Crystal record: Nb3SnS6Se2 (Pm)

This crystal was modelled from W3SnS6Se2 (Pm; itself made from WS2 by substitution) by replacing W by Nb.

How was it computed?
PBE+D3(BJ): plane-wave DFT (VASP), gave the structure

Computing times, on virtual CPUs of a shared server
Method | k-points | One run
PBE+D3(BJ) (VASP) | 6×11×3 | 2.9 min on 4 CPUs
r2SCAN+rVV10 (VASP) | 6×11×3 | 4.8 min on 8 CPUs
One run is the wall time to compute the 12-atom cell from scratch, at fixed geometry with those k-points, plus any analysis of its bands, orbitals and charges, which differs between methods.

The density of states is a broadened average over interpolated bands, and can be 20% or more from the value at the Fermi level itself. The formation energy's elemental references include the S8 molecule.

What does the calculation predict?
Formation energy (eV/atom): PBE+D3(BJ) gives −0.809
Volume per atom (Å³): PBE+D3(BJ) gives 20.45
Density of states within 0.4 eV of E_F (states/eV per atom): PBE+D3(BJ) gives 0.52

It has no band gap in PBE+D3(BJ), and the states at the Fermi level are mainly Nb d. The tight-binding model GFN1-xTB has no result, as it relaxes the crystal to another structure.

Where are the atoms?
Monoclinic, Pm (No. 6), with a = 5.977 Å, b = 3.418 Å, c = 12.051 Å, β = 94.6°
S 1b (0.150, 1/2, 0.6245), 1b (0.881, 1/2, 0.1027), 1b (0.192, 1/2, 0.8814), 1b (0.803, 1/2, 0.3733), 1a (0.685, 0, 0.8743), 1a (0.296, 0, 0.3984)
Se 1a (0.648, 0, 0.6135), 1a (0.307, 0, 0.1275)
Sn 1a (0.703, 0, 0.2220)
Nb 1b (0.159, 1/2, 0.2763), 1b (0.849, 1/2, 0.7528), 1a (0.327, 0, 0.7532)